Computed properties of Mg3Cu2In2 (Cmmm)

Mg3Cu2In2 was built from Mg3Ag2In2 (Cmmm) by replacing Ag by Cu.

We optimised the atoms and lattice with plane-wave r2SCAN in VASP, keeping the symmetry. For comparison we relaxed it with the machine-learned potential PET-OMat-S.

Computing times, on virtual CPUs of a shared Intel Xeon server
Method | k-points | One run
r2SCAN (VASP) | 12×11×11 | 4.7 min on 12 CPUs
PET-OMat-S | n/a | under 1 s on 1 CPU
One run is the wall time to compute the 7-atom cell from scratch, at fixed geometry with those k-points, plus any analysis of its bands, orbitals and charges, which differs between methods.

The density of states is a broadened average over interpolated bands, and can be 20% or more from the value at the Fermi level itself.

Property | r2SCAN | PET-OMat-S
Formation energy (eV/atom) | −0.083 | −0.071
Volume per atom (Å³) | 18.86 | 19.59
Density of states at E_F (states/eV per atom) | 0.30 | n/a

It has no band gap in r2SCAN.

At 0 K, PET-OMat-S finds it unstable against strain.

The crystal is orthorhombic (Cmmm). Its primitive cell in fractional coordinates:
a, b, c = 3.121, 3.171, 13.434 Å; α, β, γ = 83.22°, 90°, 90°
Mg 0 0 0
Mg 0 0.8843 0.2315
Mg 0 0.1157 0.7685
Cu 0.5 0.5558 0.8884
Cu 0.5 0.4442 0.1116
In 0.5 0.6994 0.6011
In 0.5 0.3006 0.3989